Relaxed structures: MgSc2O

In MgSc2O, every O atom was replaced by C, N or Se. Each began in the structure of MgSc2O, and the atoms and the lattice relaxed within its symmetry.

MgSc2O (R-3m), relaxed in optB86b-vdW (VASP):
{"group": "R-3m", "cell": {"a": 3.22, "c": 22.803}, "sites": [["Mg", "3a", 0, 0, 0], ["O", "3b", 0, 0, 0.5], ["Sc", "6c", 0, 0, 0.2197]]}

MgSc2O (R-3m), relaxed in vdW-DF3-opt1 (Quantum ESPRESSO):
{"group": "R-3m", "cell": {"a": 3.206, "c": 22.689}, "sites": [["Mg", "3a", 0, 0, 0], ["O", "3b", 0, 0, 0.5], ["Sc", "6c", 0, 0, 0.2195]]}

MgSc2O (R-3m), relaxed in MS2 (VASP):
{"group": "R-3m", "cell": {"a": 3.24, "c": 22.838}, "sites": [["Mg", "3a", 0, 0, 0], ["O", "3b", 0, 0, 0.5], ["Sc", "6c", 0, 0, 0.2203]]}

MgSc2O (R-3m), relaxed in HSE12s (our DFT code):
{"group": "R-3m", "cell": {"a": 3.226, "c": 22.824}, "sites": [["Mg", "3a", 0, 0, 0], ["O", "3b", 0, 0, 0.5], ["Sc", "6c", 0, 0, 0.2195]]}

MgSc2O (R-3m), relaxed in vdW-DF (SIESTA):
{"group": "R-3m", "cell": {"a": 3.268, "c": 23.219}, "sites": [["Mg", "3a", 0, 0, 0], ["O", "3b", 0, 0, 0.5], ["Sc", "6c", 0, 0, 0.2206]]}

MgSc2C (R-3m), relaxed in PBEsol (our DFT code):
{"group": "R-3m", "cell": {"a": 3.281, "c": 24.177}, "sites": [["C", "3b", 0, 0, 0.5], ["Mg", "3a", 0, 0, 0], ["Sc", "6c", 0, 0, 0.2171]]}

MgSc2C (R-3m), relaxed in optB86b-vdW (VASP):
{"group": "R-3m", "cell": {"a": 3.297, "c": 24.177}, "sites": [["C", "3b", 0, 0, 0.5], ["Mg", "3a", 0, 0, 0], ["Sc", "6c", 0, 0, 0.2176]]}

MgSc2C (R-3m), relaxed in vdW-DF3-opt1 (Quantum ESPRESSO):
{"group": "R-3m", "cell": {"a": 3.283, "c": 24.071}, "sites": [["C", "3b", 0, 0, 0.5], ["Mg", "3a", 0, 0, 0], ["Sc", "6c", 0, 0, 0.2176]]}

MgSc2C (R-3m), relaxed in MS2 (VASP):
{"group": "R-3m", "cell": {"a": 3.328, "c": 24.176}, "sites": [["C", "3b", 0, 0, 0.5], ["Mg", "3a", 0, 0, 0], ["Sc", "6c", 0, 0, 0.2179]]}

MgSc2C (R-3m), relaxed in HSE06 (our DFT code):
{"group": "R-3m", "cell": {"a": 3.313, "c": 24.263}, "sites": [["C", "3b", 0, 0, 0.5], ["Mg", "3a", 0, 0, 0], ["Sc", "6c", 0, 0, 0.2173]]}

MgSc2C (R-3m), relaxed in HSE12s (our DFT code):
{"group": "R-3m", "cell": {"a": 3.317, "c": 24.284}, "sites": [["C", "3b", 0, 0, 0.5], ["Mg", "3a", 0, 0, 0], ["Sc", "6c", 0, 0, 0.2171]]}

MgSc2C (R-3m), relaxed in vdW-DF (SIESTA):
{"group": "R-3m", "cell": {"a": 3.348, "c": 24.427}, "sites": [["C", "3b", 0, 0, 0.5], ["Mg", "3a", 0, 0, 0], ["Sc", "6c", 0, 0, 0.2174]]}

MgSc2N (R-3m), relaxed in PBEsol (our DFT code):
{"group": "R-3m", "cell": {"a": 3.2, "c": 23.382}, "sites": [["Mg", "3a", 0, 0, 0], ["N", "3b", 0, 0, 0.5], ["Sc", "6c", 0, 0, 0.2179]]}

MgSc2N (R-3m), relaxed in optB86b-vdW (VASP):
{"group": "R-3m", "cell": {"a": 3.216, "c": 23.399}, "sites": [["Mg", "3a", 0, 0, 0], ["N", "3b", 0, 0, 0.5], ["Sc", "6c", 0, 0, 0.2185]]}

MgSc2N (R-3m), relaxed in vdW-DF3-opt1 (Quantum ESPRESSO):
{"group": "R-3m", "cell": {"a": 3.202, "c": 23.307}, "sites": [["Mg", "3a", 0, 0, 0], ["N", "3b", 0, 0, 0.5], ["Sc", "6c", 0, 0, 0.2184]]}

MgSc2N (R-3m), relaxed in MS2 (VASP):
{"group": "R-3m", "cell": {"a": 3.237, "c": 23.427}, "sites": [["Mg", "3a", 0, 0, 0], ["N", "3b", 0, 0, 0.5], ["Sc", "6c", 0, 0, 0.219]]}

MgSc2N (R-3m), relaxed in HSE06 (our DFT code):
{"group": "R-3m", "cell": {"a": 3.225, "c": 23.419}, "sites": [["Mg", "3a", 0, 0, 0], ["N", "3b", 0, 0, 0.5], ["Sc", "6c", 0, 0, 0.2185]]}

MgSc2N (R-3m), relaxed in HSE12s (our DFT code):
{"group": "R-3m", "cell": {"a": 3.224, "c": 23.41}, "sites": [["Mg", "3a", 0, 0, 0], ["N", "3b", 0, 0, 0.5], ["Sc", "6c", 0, 0, 0.2185]]}

MgSc2N (R-3m), relaxed in vdW-DF (SIESTA):
{"group": "R-3m", "cell": {"a": 3.264, "c": 23.703}, "sites": [["Mg", "3a", 0, 0, 0], ["N", "3b", 0, 0, 0.5], ["Sc", "6c", 0, 0, 0.2186]]}

MgSc2Se (R-3m), relaxed in optB86b-vdW (VASP):
{"group": "R-3m", "cell": {"a": 3.602, "c": 24.221}, "sites": [["Mg", "3a", 0, 0, 0], ["Sc", "6c", 0, 0, 0.2351], ["Se", "3b", 0, 0, 0.5]]}

MgSc2Se (R-3m), relaxed in vdW-DF3-opt1 (Quantum ESPRESSO):
{"group": "R-3m", "cell": {"a": 3.589, "c": 24.014}, "sites": [["Mg", "3a", 0, 0, 0], ["Sc", "6c", 0, 0, 0.2348], ["Se", "3b", 0, 0, 0.5]]}

MgSc2Se (R-3m), relaxed in MS2 (VASP):
{"group": "R-3m", "cell": {"a": 3.601, "c": 24.551}, "sites": [["Mg", "3a", 0, 0, 0], ["Sc", "6c", 0, 0, 0.2356], ["Se", "3b", 0, 0, 0.5]]}

MgSc2Se (R-3m), relaxed in HSE06 (our DFT code):
{"group": "R-3m", "cell": {"a": 3.606, "c": 24.4}, "sites": [["Mg", "3a", 0, 0, 0], ["Sc", "6c", 0, 0, 0.2347], ["Se", "3b", 0, 0, 0.5]]}

MgSc2Se (R-3m), relaxed in HSE12s (our DFT code):
{"group": "R-3m", "cell": {"a": 3.601, "c": 24.533}, "sites": [["Mg", "3a", 0, 0, 0], ["Sc", "6c", 0, 0, 0.2347], ["Se", "3b", 0, 0, 0.5]]}

MgSc2Se (R-3m), relaxed in vdW-DF (SIESTA):
{"group": "R-3m", "cell": {"a": 3.673, "c": 24.783}, "sites": [["Mg", "3a", 0, 0, 0], ["Sc", "6c", 0, 0, 0.2367], ["Se", "3b", 0, 0, 0.5]]}

MgSc2C (R-3m), held on the lattice of MgSc2O, relaxed in r2SCAN (our DFT code):
{"group": "R-3m", "cell": {"a": 3.229, "c": 22.916}, "sites": [["C", "3b", 0, 0, 0.5], ["Mg", "3a", 0, 0, 0], ["Sc", "6c", 0, 0, 0.22]]}

MgSc2C (R-3m), held on the lattice of MgSc2O, relaxed in PBEsol (our DFT code):
{"group": "R-3m", "cell": {"a": 3.206, "c": 22.727}, "sites": [["C", "3b", 0, 0, 0.5], ["Mg", "3a", 0, 0, 0], ["Sc", "6c", 0, 0, 0.22]]}

MgSc2C (R-3m), held on the lattice of MgSc2O, relaxed in optB86b-vdW (VASP):
{"group": "R-3m", "cell": {"a": 3.22, "c": 22.803}, "sites": [["C", "3b", 0, 0, 0.5], ["Mg", "3a", 0, 0, 0], ["Sc", "6c", 0, 0, 0.2204]]}

MgSc2C (R-3m), held on the lattice of MgSc2O, relaxed in vdW-DF3-opt1 (Quantum ESPRESSO):
{"group": "R-3m", "cell": {"a": 3.206, "c": 22.689}, "sites": [["C", "3b", 0, 0, 0.5], ["Mg", "3a", 0, 0, 0], ["Sc", "6c", 0, 0, 0.2204]]}

MgSc2C (R-3m), held on the lattice of MgSc2O, relaxed in MS2 (VASP):
{"group": "R-3m", "cell": {"a": 3.24, "c": 22.838}, "sites": [["C", "3b", 0, 0, 0.5], ["Mg", "3a", 0, 0, 0], ["Sc", "6c", 0, 0, 0.2205]]}

MgSc2C (R-3m), held on the lattice of MgSc2O, relaxed in HSE06 (our DFT code):
{"group": "R-3m", "cell": {"a": 3.23, "c": 22.828}, "sites": [["C", "3b", 0, 0, 0.5], ["Mg", "3a", 0, 0, 0], ["Sc", "6c", 0, 0, 0.2201]]}

MgSc2C (R-3m), held on the lattice of MgSc2O, relaxed in HSE12s (our DFT code):
{"group": "R-3m", "cell": {"a": 3.226, "c": 22.824}, "sites": [["C", "3b", 0, 0, 0.5], ["Mg", "3a", 0, 0, 0], ["Sc", "6c", 0, 0, 0.22]]}

MgSc2C (R-3m), held on the lattice of MgSc2O, relaxed in vdW-DF (SIESTA):
{"group": "R-3m", "cell": {"a": 3.268, "c": 23.219}, "sites": [["C", "3b", 0, 0, 0.5], ["Mg", "3a", 0, 0, 0], ["Sc", "6c", 0, 0, 0.2199]]}
